Relaxed structures from a DFT study of Cu on B's site in BN (F-43m)

They can include metastable forms and reference structures, such as a clean host or a free molecule. Learned potentials proposed many of the starting structures, and made any amorphous part.

A periodic cell (B63CuN64, charge -2), relaxed in r2SCAN:
128
Lattice="-7.2194 0 7.2194 0 7.2194 7.2194 -7.2194 7.2194 0" pbc="T T T"
N -2.706 2.705 2.705
N -4.514 4.512 2.705
N -6.32 6.32 2.71
N -8.119 8.118 2.711
B -3.609 3.609 3.61
B -5.421 5.42 3.606
B -7.219 7.219 3.603
B -9.018 9.017 3.606
N -4.513 2.705 4.512
N -6.317 4.513 4.512
N -2.706 4.512 4.512
N -8.123 6.315 4.513
N -4.513 6.317 4.512
N -9.926 8.121 4.512
N -6.316 8.123 4.513
N -8.122 9.925 4.512
B -5.42 3.605 5.421
B -7.221 5.412 5.414
B -3.605 5.421 5.421
B -9.026 7.217 5.413
B -5.413 7.221 5.413
B -10.833 9.018 5.421
B -7.218 9.026 5.414
B -9.017 10.833 5.422
N -6.319 2.711 6.319
N -8.123 4.513 6.315
N -4.513 4.513 6.316
N -9.925 6.316 6.316
N -6.317 6.317 6.317
N -2.711 6.319 6.319
N -11.727 8.119 6.318
N -8.122 8.12 6.317
N -4.513 8.122 6.315
N -9.925 9.925 6.316
N -6.316 9.924 6.316
N -8.119 11.727 6.319
B -7.219 3.601 7.22
B -9.026 5.412 7.218
B -5.412 5.412 7.222
B -10.838 7.219 7.22
B -7.219 7.219 7.22
B -3.601 7.219 7.22
B -9.026 9.026 7.222
B -5.413 9.025 7.219
B -10.829 10.828 7.228
B -7.22 10.836 7.22
B -12.627 9.03 7.253
B -9.03 12.627 7.253
N -8.118 2.711 8.118
N -9.926 4.512 8.12
N -6.316 4.513 8.122
N -11.727 6.32 8.118
N -8.121 6.317 8.121
N -4.514 6.316 8.122
N -9.925 8.122 8.122
N -6.318 8.12 8.121
N -2.711 8.118 8.118
N -8.123 9.924 8.122
N -4.513 9.925 8.121
N -11.706 9.951 8.123
N -9.952 11.705 8.123
N -6.321 11.727 8.117
N -13.391 8.269 8.269
N -8.266 13.389 8.269
B -9.018 3.606 9.018
B -10.833 5.42 9.018
B -7.217 5.412 9.027
B -9.026 7.221 9.027
B -5.412 7.217 9.027
B -12.629 7.251 9.029
B -14.407 9.028 9.03
B -10.828 9.028 9.031
B -7.221 9.026 9.027
B -3.606 9.017 9.018
B -12.629 10.829 9.031
B -9.029 10.828 9.03
B -5.421 10.833 9.018
B -10.83 12.629 9.03
B -7.251 12.628 9.03
B -9.028 14.406 9.029
N -8.122 4.513 9.925
N -9.926 6.316 9.924
N -6.316 6.316 9.925
N -8.122 8.122 9.924
N -4.513 8.121 9.925
N -9.927 9.927 9.927
N -6.317 9.925 9.925
N -11.731 11.73 9.927
N -11.706 8.122 9.952
N -13.536 9.952 9.952
N -8.124 11.705 9.952
N -9.951 13.534 9.951
B -9.018 5.421 10.834
B -10.829 7.228 10.83
B -7.219 7.219 10.838
B -12.629 9.028 10.83
B -9.029 9.028 10.83
B -5.421 9.017 10.833
B -14.429 10.828 10.83
B -10.829 10.828 10.831
B -7.229 10.829 10.829
B -12.629 12.629 10.83
B -9.03 12.628 10.831
B -10.828 14.428 10.829
N -8.119 6.319 11.726
N -9.952 8.122 11.705
N -6.319 8.118 11.727
N -11.731 9.926 11.731
N -8.123 9.952 11.704
N -13.535 11.705 11.705
N -9.927 11.73 11.731
N -11.705 13.535 11.705
B -9.03 7.252 12.629
B -10.829 9.029 12.631
B -7.252 9.029 12.629
B -12.629 10.828 12.63
B -9.029 10.828 12.63
B -14.406 12.627 12.629
B -10.829 12.628 12.63
B -12.628 14.405 12.629
N -8.27 8.27 13.388
N -13.388 13.386 13.388
N -9.952 9.952 13.536
N -11.705 11.705 13.535
Cu -7.219 7.219 14.43
B -9.027 9.027 14.407
B -10.829 10.829 14.429
B -12.63 12.629 14.408

A periodic cell (B63CuN64, atomic moments summing to 1.7 μB), relaxed in r2SCAN:
128
Lattice="-7.2194 0 7.2194 0 7.2194 7.2194 -7.2194 7.2194 0" pbc="T T T"
B -3.613 1.805 1.808
B -5.414 3.604 1.809
B -1.806 3.615 1.81
B -3.606 5.415 1.807
N -2.708 2.706 2.709
N -4.511 4.512 2.708
N -6.318 6.317 2.702
N -8.12 8.12 2.703
B -5.42 1.8 3.619
B -3.61 3.609 3.612
B -9.025 5.412 3.613
B -5.415 5.414 3.61
B -1.8 5.419 3.619
B -10.828 7.218 3.611
B -7.219 7.219 3.608
B -3.61 7.22 3.611
B -9.024 9.024 3.611
B -5.415 9.026 3.613
B -7.217 10.827 3.61
N -4.513 2.704 4.513
N -6.317 4.513 4.511
N -2.706 4.513 4.514
N -8.122 6.317 4.509
N -4.512 6.315 4.511
N -9.926 8.122 4.511
N -6.316 8.12 4.51
N -8.122 9.925 4.511
B -9.033 3.62 5.412
B -5.415 3.611 5.414
B -10.82 5.406 5.414
B -7.22 5.415 5.414
B -3.609 5.417 5.416
B -9.024 7.219 5.415
B -5.414 7.218 5.415
B -10.829 9.021 5.417
B -7.219 9.023 5.415
B -3.619 9.032 5.414
B -9.022 10.827 5.415
B -5.406 10.817 5.412
N -6.32 2.713 6.318
N -8.122 4.514 6.316
N -4.512 4.513 6.315
N -9.924 6.316 6.316
N -6.317 6.317 6.316
N -2.708 6.321 6.321
N -11.731 8.116 6.32
N -8.121 8.121 6.316
N -4.514 8.122 6.316
N -9.926 9.925 6.315
N -6.316 9.924 6.316
N -8.117 11.726 6.318
B -7.223 3.613 7.223
B -3.61 3.609 7.215
B -9.025 5.413 7.223
B -5.414 5.416 7.221
B -10.827 7.215 7.224
B -7.219 7.219 7.222
B -3.612 7.222 7.223
B -12.614 9.047 7.224
B -9.024 9.022 7.221
B -5.413 9.024 7.223
B -7.216 10.825 7.224
B -9.044 12.61 7.225
N -8.126 2.716 8.122
N -9.927 4.512 8.125
N -6.317 4.514 8.122
N -11.728 6.314 8.12
N -8.121 6.316 8.122
N -4.514 6.317 8.123
N -9.924 8.12 8.123
N -6.318 8.121 8.122
N -2.712 8.124 8.12
N -11.716 9.944 8.123
N -8.122 9.923 8.123
N -4.512 9.926 8.124
N -9.943 11.713 8.123
N -6.313 11.723 8.121
N -13.421 8.241 8.24
N -8.236 13.416 8.241
B -7.213 1.829 9.041
B -5.413 3.617 9.028
B -7.221 5.415 9.029
B -3.616 5.412 9.026
B -12.611 7.226 9.042
B -9.024 7.216 9.029
B -5.416 7.222 9.029
B -10.823 9.025 9.026
B -7.218 9.022 9.029
B -9.026 10.82 9.028
B -7.227 12.607 9.042
B -9.046 14.432 9.042
N -8.123 4.514 9.931
N -9.925 6.315 9.931
N -6.316 6.316 9.927
N -11.714 8.124 9.941
N -8.123 8.121 9.928
N -4.513 8.123 9.931
N -13.536 9.943 9.939
N -9.928 9.925 9.923
N -6.316 9.924 9.931
N -11.73 11.731 9.924
N -8.123 11.713 9.94
N -9.943 13.534 9.94
B -7.219 7.219 10.836
B -9.027 9.03 10.823
B -10.829 10.829 10.828
B -7.222 10.829 10.83
B -12.63 12.628 10.824
N -8.114 6.323 11.744
N -9.951 8.13 11.709
N -6.324 8.115 11.744
N -11.732 9.923 11.724
N -8.128 9.952 11.71
N -13.53 11.704 11.709
N -9.926 11.734 11.725
N -11.707 13.527 11.709
B -9.054 7.246 12.618
B -7.247 9.056 12.619
B -14.41 12.601 12.618
B -12.605 14.41 12.618
N -8.281 8.286 13.422
N -13.377 13.371 13.423
N -9.956 9.957 13.535
N -11.701 11.698 13.534
Cu -7.22 7.219 14.371
B -9.061 9.064 14.421
B -10.828 10.828 14.436
B -12.595 12.592 14.419

A periodic cell (B63CuN64, charge +2), relaxed in r2SCAN:
128
Lattice="-7.2194 0 7.2194 0 7.2194 7.2194 -7.2194 7.2194 0" pbc="T T T"
B -3.613 3.606 0.007
B -1.813 3.617 1.81
B -3.606 5.407 1.809
B -5.396 7.203 1.807
N -2.711 2.705 2.707
N -4.514 4.508 2.708
N -6.323 6.315 2.697
N -8.123 8.117 2.697
B -3.611 0.009 3.604
B -1.812 1.805 3.606
B -7.213 3.608 3.605
B -3.613 3.606 3.608
B -0.014 3.605 3.605
B -5.415 5.408 3.606
B -1.809 5.411 3.613
B -7.223 7.216 3.603
B -3.615 7.203 3.605
B -5.42 9.02 3.607
N -4.517 2.704 4.513
N -6.32 4.512 4.507
N -2.71 4.51 4.513
N -8.125 6.314 4.505
N -4.518 6.314 4.507
N -9.929 8.118 4.508
N -6.321 8.118 4.505
N -8.126 9.92 4.507
B -7.233 1.843 5.395
B -3.607 1.804 5.406
B -5.417 3.615 5.405
B -1.811 3.598 5.405
B -7.222 5.414 5.41
B -3.621 5.409 5.405
B -12.603 7.211 5.398
B -9.026 7.216 5.411
B -5.421 7.215 5.411
B -1.844 7.221 5.398
B -7.224 9.017 5.411
B -3.627 9.027 5.413
B -5.413 10.812 5.411
B -7.215 12.589 5.395
N -6.323 2.716 6.315
N -8.127 4.514 6.314
N -4.517 4.511 6.313
N -9.927 6.313 6.314
N -6.322 6.315 6.313
N -2.72 6.316 6.316
N -11.728 8.117 6.316
N -8.125 8.117 6.313
N -4.519 8.12 6.314
N -9.93 9.921 6.313
N -6.32 9.918 6.314
N -8.124 11.716 6.315
B -5.392 1.832 7.194
B -7.227 3.621 7.219
B -3.613 3.607 7.19
B -9.027 5.414 7.221
B -5.422 5.416 7.215
B -1.835 5.382 7.194
B -10.822 7.213 7.219
B -7.223 7.216 7.218
B -3.625 7.22 7.219
B -9.024 9.016 7.215
B -5.42 9.018 7.221
B -1.861 9.077 7.215
B -7.22 10.812 7.219
B -5.365 12.573 7.214
N -8.13 2.72 8.121
N -9.929 4.512 8.126
N -6.321 4.514 8.121
N -11.724 6.309 8.119
N -8.125 6.316 8.122
N -4.519 6.315 8.12
N -9.928 8.118 8.12
N -6.322 8.117 8.123
N -2.723 8.123 8.12
N -11.718 9.942 8.128
N -8.125 9.918 8.121
N -4.518 9.92 8.126
N -9.948 11.711 8.128
N -6.316 11.712 8.12
N -13.42 8.246 8.227
N -8.245 13.406 8.227
B -7.233 1.831 9.029
B -5.42 3.618 9.018
B -7.225 5.417 9.024
B -3.624 5.413 9.017
B -9.024 7.215 9.024
B -5.423 7.218 9.024
B -1.83 7.229 9.026
B -10.822 9.019 9.018
B -7.221 9.016 9.025
B -3.621 9.026 9.03
B -9.026 10.815 9.018
B -5.413 10.815 9.03
B -7.213 12.602 9.029
N -8.125 4.514 9.931
N -9.927 6.315 9.93
N -6.322 6.315 9.932
N -11.72 8.126 9.934
N -8.125 8.118 9.931
N -4.52 8.117 9.931
N -13.533 9.94 9.935
N -9.931 9.924 9.923
N -6.321 9.919 9.931
N -11.734 11.728 9.923
N -8.132 11.712 9.935
N -9.945 13.525 9.934
B -5.417 5.409 10.819
B -7.224 7.217 10.832
B -9.03 9.024 10.819
B -5.418 9.022 10.833
B -10.833 10.826 10.821
B -9.026 12.632 10.827
N -8.119 6.319 11.748
N -9.95 8.131 11.716
N -6.328 8.113 11.748
N -11.736 9.922 11.724
N -8.136 9.948 11.712
N -13.53 11.704 11.712
N -9.93 11.73 11.724
N -11.716 13.521 11.715
B -9.034 10.84 12.631
B -10.82 12.625 12.632
N -8.295 8.298 13.445
N -13.37 13.353 13.444
N -9.965 9.959 13.532
N -11.7 11.691 13.532
Cu -7.222 7.215 14.345

A periodic cell (B63CuN64, charge -1, atomic moments summing to 0.9 μB), relaxed in r2SCAN:
128
Lattice="-7.2194 0 7.2194 0 7.2194 7.2194 -7.2194 7.2194 0" pbc="T T T"
B -3.616 5.418 1.801
N -2.706 2.707 2.707
N -4.513 4.512 2.707
N -6.317 6.315 2.718
N -8.122 8.122 2.718
B -3.609 3.609 3.611
B -5.414 5.416 3.614
B -7.219 7.219 3.612
B -9.025 9.022 3.614
N -4.514 2.706 4.513
N -6.315 4.512 4.514
N -2.706 4.513 4.513
N -8.123 6.316 4.515
N -4.509 6.317 4.515
N -9.93 8.121 4.515
N -6.316 8.122 4.515
N -8.124 9.926 4.514
B -5.416 3.608 5.419
B -7.219 5.413 5.416
B -3.601 5.419 5.42
B -9.028 7.218 5.416
B -5.411 7.22 5.416
B -10.837 9.019 5.42
B -7.219 9.025 5.416
B -9.022 10.83 5.42
N -6.321 2.712 6.318
N -8.123 4.514 6.316
N -4.51 4.514 6.317
N -9.929 6.316 6.316
N -6.316 6.317 6.318
N -2.698 6.322 6.321
N -11.74 8.115 6.321
N -8.123 8.12 6.317
N -4.51 8.122 6.316
N -9.929 9.924 6.318
N -6.315 9.923 6.316
N -8.118 11.726 6.318
B -7.221 3.608 7.221
B -9.028 5.414 7.22
B -5.412 5.414 7.222
B -10.84 7.217 7.221
B -7.219 7.219 7.221
B -3.599 7.22 7.221
B -12.633 9.036 7.239
B -9.027 9.023 7.222
B -5.411 9.024 7.22
B -10.829 10.828 7.222
B -7.218 10.83 7.221
B -9.025 12.621 7.24
N -8.121 2.715 8.121
N -9.929 4.514 8.12
N -6.316 4.514 8.121
N -11.738 6.319 8.117
N -8.122 6.318 8.12
N -4.51 6.317 8.121
N -9.929 8.121 8.121
N -6.316 8.12 8.12
N -2.701 8.118 8.117
N -11.716 9.944 8.126
N -8.123 9.923 8.122
N -4.509 9.924 8.121
N -9.942 11.713 8.126
N -6.318 11.723 8.12
N -13.428 8.258 8.277
N -8.229 13.399 8.277
B -9.024 3.611 9.021
B -7.22 5.414 9.026
B -12.627 7.237 9.045
B -9.027 7.219 9.025
B -5.412 7.219 9.025
B -10.827 9.025 9.029
B -7.218 9.024 9.026
B -3.604 9.02 9.02
B -12.633 10.833 9.031
B -9.025 10.824 9.031
B -5.415 10.827 9.021
B -10.83 12.632 9.029
B -9.031 14.419 9.045
B -14.426 9.049 9.052
B -7.233 12.608 9.052
N -8.124 4.513 9.925
N -9.929 6.316 9.924
N -6.316 6.315 9.922
N -11.713 8.123 9.947
N -8.123 8.122 9.922
N -4.51 8.121 9.924
N -9.928 9.927 9.924
N -6.314 9.925 9.925
N -11.729 11.73 9.924
N -9.944 13.534 9.947
N -13.537 9.952 9.951
N -8.121 11.705 9.952
B -9.022 5.419 10.83
B -10.829 7.224 10.83
B -7.219 7.219 10.83
B -12.631 9.029 10.834
B -9.028 9.03 10.824
B -5.417 9.019 10.83
B -14.435 10.829 10.83
B -10.829 10.828 10.829
B -7.222 10.828 10.83
B -12.63 12.628 10.824
B -9.027 12.628 10.835
B -10.829 14.432 10.829
N -8.119 6.319 11.723
N -9.948 8.125 11.706
N -6.32 8.119 11.723
N -11.731 9.925 11.729
N -8.123 9.955 11.701
N -13.535 11.702 11.701
N -9.927 11.731 11.729
N -11.71 13.532 11.706
B -9.03 7.252 12.615
B -10.83 9.03 12.631
B -7.247 9.047 12.608
B -12.629 10.824 12.629
B -9.029 10.833 12.629
B -14.411 12.61 12.608
B -10.828 12.627 12.63
B -12.628 14.405 12.615
N -8.252 8.279 13.387
N -13.405 13.378 13.387
N -9.949 9.952 13.533
N -11.708 11.705 13.533
Cu -7.219 7.218 14.424
B -9.031 9.043 14.408
B -10.829 10.828 14.43
B -12.626 12.614 14.408

A periodic cell (B63CuN64, charge +1, atomic moments summing to 2.5 μB), relaxed in r2SCAN:
128
Lattice="-7.2194 0 7.2194 0 7.2194 7.2194 -7.2194 7.2194 0" pbc="T T T"
B -3.61 3.609 0.003
Cu -7.219 7.218 0.012
B -3.613 1.807 1.807
B -5.412 3.606 1.807
B -1.808 3.613 1.807
B -3.606 5.411 1.807
B -5.383 7.219 1.835
N -2.707 2.707 2.706
N -4.512 4.512 2.706
N -6.319 6.317 2.708
N -8.12 8.12 2.708
B -3.61 0.008 3.611
B -5.412 1.808 3.605
B -1.807 1.807 3.613
B -7.212 3.608 3.611
B -3.61 3.609 3.609
B -0.007 3.61 3.611
B -9.026 5.411 3.62
B -5.412 5.411 3.613
B -1.808 5.411 3.605
B -7.219 7.219 3.615
B -3.609 7.21 3.611
B -5.412 9.026 3.62
N -4.512 2.707 4.51
N -6.316 4.511 4.511
N -2.707 4.511 4.51
N -8.122 6.316 4.512
N -4.512 6.315 4.511
N -9.926 8.123 4.511
N -6.316 8.122 4.512
N -8.123 9.926 4.511
B -5.386 0.002 5.385
B -7.218 1.832 5.385
B -3.606 1.808 5.411
B -9.026 3.616 5.415
B -5.412 3.613 5.411
B -1.808 3.605 5.411
B -10.822 5.411 5.415
B -7.218 5.415 5.416
B -3.613 5.411 5.412
B -0.001 5.386 5.385
B -9.023 7.22 5.416
B -5.415 7.217 5.416
B -1.833 7.217 5.385
B -7.221 9.023 5.416
B -3.617 9.026 5.416
B -5.412 10.822 5.415
N -6.317 2.709 6.316
N -8.122 4.512 6.316
N -4.512 4.512 6.315
N -9.926 6.316 6.316
N -6.317 6.316 6.316
N -2.709 6.316 6.316
N -11.729 8.121 6.316
N -8.122 8.121 6.316
N -4.512 8.121 6.316
N -9.926 9.926 6.315
N -6.317 9.926 6.316
N -8.122 11.728 6.316
B -5.384 1.835 7.217
B -7.219 3.614 7.22
B -3.61 3.609 7.209
B -9.023 5.415 7.221
B -5.416 5.415 7.219
B -1.836 5.383 7.217
B -10.824 7.219 7.22
B -7.219 7.219 7.22
B -3.614 7.218 7.22
B -9.023 9.023 7.219
B -5.415 9.022 7.221
B -7.22 10.824 7.219
N -8.12 2.709 8.12
N -9.926 4.512 8.121
N -6.316 4.512 8.121
N -11.729 6.318 8.119
N -8.121 6.317 8.121
N -4.513 6.316 8.121
N -9.926 8.121 8.121
N -6.317 8.121 8.121
N -2.709 8.12 8.119
N -11.711 9.946 8.128
N -8.122 9.925 8.121
N -4.512 9.926 8.121
N -9.947 11.71 8.128
N -6.319 11.728 8.12
N -13.397 8.26 8.256
N -8.261 13.397 8.255
B -5.413 3.619 9.027
B -7.221 5.415 9.024
B -3.62 5.413 9.027
B -9.023 7.217 9.023
B -5.415 7.22 9.024
B -10.818 9.025 9.027
B -7.218 9.022 9.023
B -9.025 10.818 9.028
B -7.217 1.836 9.054
B -1.836 7.218 9.054
B -7.222 12.601 9.054
N -8.123 4.512 9.925
N -9.926 6.315 9.925
N -6.317 6.317 9.925
N -11.711 8.127 9.946
N -8.122 8.121 9.925
N -4.512 8.123 9.925
N -13.531 9.947 9.946
N -9.926 9.926 9.928
N -6.316 9.926 9.925
N -11.732 11.731 9.928
N -8.126 11.71 9.946
N -9.947 13.53 9.947
B -5.414 5.413 10.821
B -7.219 7.219 10.824
B -9.024 9.024 10.822
B -10.829 10.828 10.831
N -8.121 6.316 11.727
N -9.944 8.126 11.713
N -6.317 8.121 11.727
N -11.73 9.927 11.733
N -8.126 9.943 11.713
N -13.532 11.714 11.714
N -9.927 11.73 11.733
N -11.714 13.531 11.713
N -8.251 8.25 13.403
N -13.406 13.406 13.403
N -9.944 9.944 13.535
N -11.714 11.714 13.535
B -9.053 9.053 14.435
B -12.605 12.604 14.436

A periodic cell (B139CuN140, charge -2), relaxed in r2SCAN:
280
Lattice="0 -10.829 -7.2194 10.829 7.2194 0 7.2194 0 10.829" pbc="T T T"
N 2.749 -8.084 -6.311
N 1.056 -9.773 -6.163
N 9.772 -4.665 -6.163
B 3.616 -9.018 -5.403
B 1.817 -7.213 -5.408
B 5.416 -7.221 -5.408
B 7.215 -5.422 -5.405
B 9.016 -3.645 -5.407
B 10.865 -1.795 -5.407
N 2.745 -9.92 -4.47
N 0.909 -8.08 -4.474
N 4.521 -8.119 -4.502
N 2.718 -6.308 -4.509
N 6.311 -6.322 -4.503
N 4.519 -4.511 -4.514
N 8.084 -4.517 -4.472
N 6.319 -2.706 -4.515
N 9.928 -2.708 -4.508
B 1.811 -9.013 -3.603
B 3.613 -7.216 -3.606
B 7.217 -7.223 -3.602
B 1.812 -5.413 -3.611
B 5.415 -5.415 -3.606
B 9.014 -5.423 -3.601
B 3.618 -3.612 -3.613
B 7.21 -3.614 -3.6
B 10.826 -3.608 -3.619
B 9.032 -1.81 -3.618
B 10.835 0.015 -3.599
N 2.71 -8.111 -2.698
N 6.318 -8.124 -2.7
N 4.513 -6.315 -2.706
N 8.117 -6.324 -2.695
N 2.716 -4.518 -2.713
N 6.31 -4.511 -2.698
N 9.922 -4.514 -2.703
N 4.524 -2.712 -2.714
N 8.12 -2.705 -2.703
N 11.729 -2.702 -2.707
N 6.32 -0.903 -2.71
N 9.925 -0.897 -2.704
N 8.121 0.901 -2.709
N 11.732 0.917 -2.697
B 3.608 -9.018 -1.803
B 5.414 -7.216 -1.804
B 3.613 -5.414 -1.805
B 7.216 -5.413 -1.805
B 10.826 -5.414 -1.805
B 1.815 -3.614 -1.813
B 5.415 -3.613 -1.804
B 9.024 -3.61 -1.807
B 12.627 -3.606 -1.812
B 3.618 -1.815 -1.814
B 7.22 -1.805 -1.807
B 10.828 -1.801 -1.81
B 5.414 -0.003 -1.805
B 9.023 0.001 -1.806
B 12.634 0.01 -1.803
B 7.22 1.804 -1.804
B 10.83 1.815 -1.8
N 1.056 -1.057 -1.056
N 4.507 -8.112 -0.908
N 8.123 -8.125 -0.9
N 2.705 -6.31 -0.901
N 6.318 -6.308 -0.91
N 9.926 -6.32 -0.899
N 4.521 -4.519 -0.901
N 8.121 -4.511 -0.901
N 11.729 -4.511 -0.902
N 2.747 -2.745 -0.908
N 6.318 -2.707 -0.901
N 9.925 -2.704 -0.902
N 13.523 -2.703 -0.914
N 4.517 -0.907 -0.904
N 8.12 -0.901 -0.9
N 11.726 -0.896 -0.904
N 6.317 0.9 -0.902
N 9.923 0.905 -0.901
N 8.118 2.702 -0.901
N 11.732 2.71 -0.902
N 9.928 4.507 -0.898
B 5.407 -9.014 -0.005
B 3.606 -7.211 -0.003
B 7.215 -7.21 -0.009
B 5.415 -5.414 -0.003
B 9.024 -5.416 0.001
B 12.634 -5.414 0.001
B 3.619 -3.619 -0.004
B 7.219 -3.61 0
B 10.828 -3.608 -0.003
B 14.426 -3.602 -0.013
B 1.812 -1.812 -0.035
B 5.412 -1.805 0
B 9.024 -1.803 -0.001
B 12.629 -1.798 -0.007
Cu -0.001 -0.001 -0.001
B 3.6 -0.003 0.001
B 7.216 -0.001 0.002
B 10.826 0.006 -0.001
B 5.407 1.798 0.004
B 9.021 1.808 0.003
B 12.631 1.814 -0.001
B 7.207 3.597 0.007
B 10.827 3.622 0.002
B 9.015 5.406 0.036
N 6.312 -8.082 0.864
N 4.505 -6.305 0.897
N 8.123 -6.313 0.901
N 11.73 -6.318 0.902
N 2.704 -4.51 0.904
N 6.318 -4.511 0.902
N 9.927 -4.51 0.901
N 13.531 -4.511 0.899
N 4.516 -2.709 0.904
N 8.122 -2.707 0.903
N 11.729 -2.704 0.899
N 15.301 -2.7 0.862
N 2.712 -0.901 0.902
N 6.317 -0.904 0.906
N 9.925 -0.901 0.903
N 13.524 -0.892 0.894
N 4.512 0.9 0.908
N 8.118 0.9 0.906
N 11.725 0.907 0.902
N 6.305 2.694 0.906
N 9.919 2.705 0.907
N 8.081 4.472 0.91
N 11.725 4.509 0.901
B 7.185 -9.017 1.797
B 5.406 -7.211 1.795
B 9.018 -7.228 1.812
B 7.219 -5.417 1.805
B 10.83 -5.416 1.804
B 5.413 -3.609 1.805
B 9.025 -3.61 1.804
B 12.637 -3.607 1.802
B 16.235 -3.574 1.796
B 3.601 -1.798 1.799
B 7.218 -1.805 1.806
B 10.83 -1.803 1.803
B 14.432 -1.793 1.793
B 1.812 0.036 1.815
B 5.409 -0.001 1.809
B 9.022 0.001 1.806
B 12.629 0.008 1.801
B 7.212 1.8 1.811
B 10.823 1.811 1.806
B 14.431 1.812 1.801
B 9.012 3.603 1.817
B 12.622 3.62 1.798
B 10.791 5.408 1.815
N 6.163 -9.773 2.553
N 8.121 -8.117 2.709
N 6.315 -6.312 2.703
N 9.932 -6.314 2.706
N 4.509 -4.509 2.706
N 8.125 -4.512 2.706
N 11.733 -4.511 2.703
N 15.336 -4.508 2.709
N 6.319 -2.709 2.708
N 9.928 -2.707 2.706
N 13.534 -2.702 2.7
N 4.515 -0.904 2.712
N 8.122 -0.904 2.709
N 11.73 -0.899 2.704
N 15.302 -0.861 2.698
N 6.315 0.897 2.714
N 9.924 0.901 2.71
N 13.522 0.917 2.705
N 8.113 2.695 2.718
N 11.725 2.708 2.711
N 9.917 4.473 2.749
N 13.531 4.515 2.706
N 11.726 6.321 2.714
B 9.034 -9.017 3.646
B 7.221 -7.229 3.607
B 10.844 -7.209 3.616
B 5.414 -5.415 3.606
B 9.028 -5.42 3.608
B 12.644 -5.41 3.611
B 7.221 -3.613 3.609
B 10.835 -3.611 3.606
B 14.451 -3.607 3.608
B 5.413 -1.806 3.61
B 9.026 -1.807 3.611
B 12.64 -1.804 3.604
B 16.237 -1.795 3.572
B 3.62 0.006 3.624
B 7.218 -0.003 3.616
B 10.829 0 3.61
B 14.428 0.014 3.6
B 5.417 1.805 3.619
B 9.02 1.8 3.618
B 12.626 1.812 3.607
B 10.819 3.599 3.624
B 14.433 3.614 3.606
B 12.624 5.423 3.604
N 8.127 -6.317 4.51
N 11.746 -6.307 4.513
N 6.317 -4.512 4.51
N 9.933 -4.514 4.507
N 13.539 -4.511 4.513
N 4.51 -2.708 4.511
N 8.125 -2.711 4.51
N 11.736 -2.708 4.506
N 15.338 -2.708 4.506
N 6.318 -0.906 4.514
N 9.929 -0.905 4.51
N 13.537 -0.899 4.505
N 17.149 -0.895 4.507
N 4.522 0.904 4.527
N 8.121 0.896 4.517
N 11.731 0.902 4.512
N 15.339 0.909 4.51
N 9.925 2.693 4.526
N 13.534 2.71 4.513
N 11.729 4.51 4.519
N 13.536 6.317 4.517
B 7.224 -5.422 5.408
B 10.839 -5.412 5.414
B 5.415 -3.609 5.414
B 9.031 -3.617 5.41
B 12.643 -3.61 5.411
B 7.222 -1.808 5.418
B 10.837 -1.809 5.409
B 14.449 -1.812 5.402
B 5.419 0.001 5.424
B 9.025 -0.006 5.42
B 12.641 -0.003 5.407
B 16.252 -0.005 5.405
B 7.219 1.801 5.423
B 10.826 1.797 5.422
B 14.441 1.806 5.413
B 9.021 3.602 5.422
B 12.632 3.612 5.416
B 14.438 5.416 5.415
N 8.126 -4.524 6.304
N 6.318 -2.71 6.312
N 9.937 -2.716 6.304
N 8.126 -0.91 6.315
N 11.745 -0.904 6.303
N 15.344 -0.904 6.312
N 6.318 0.903 6.32
N 9.93 0.895 6.318
N 13.538 0.903 6.315
N 17.146 0.907 6.317
N 11.732 2.705 6.319
N 15.341 2.71 6.317
N 13.536 4.512 6.319
N 15.339 6.316 6.315
B 7.227 -3.622 7.207
B 9.036 -1.817 7.212
B 12.641 -1.808 7.212
B 7.222 -0.002 7.231
B 10.843 -0.01 7.209
B 14.443 -0.003 7.214
B 9.017 1.793 7.23
B 12.635 1.803 7.222
B 16.245 1.806 7.218
B 10.825 3.604 7.224
B 14.443 3.614 7.224
B 16.251 5.422 7.227
N 8.129 -2.748 8.082
N 6.321 -0.901 8.117
N 9.968 -0.912 8.083
N 8.121 0.896 8.119
N 11.738 0.9 8.12
N 9.925 2.702 8.125
N 13.539 2.707 8.122
N 17.145 2.705 8.12
N 15.344 4.515 8.125
B 7.255 -1.814 9.016
B 9.034 -0.038 9.018
B 10.824 1.795 9.033
B 12.635 3.609 9.026
B 16.251 3.617 9.032
B 14.446 5.422 9.031
N 9.934 0.897 9.93
N 11.736 2.707 9.927
N 13.534 4.51 9.926
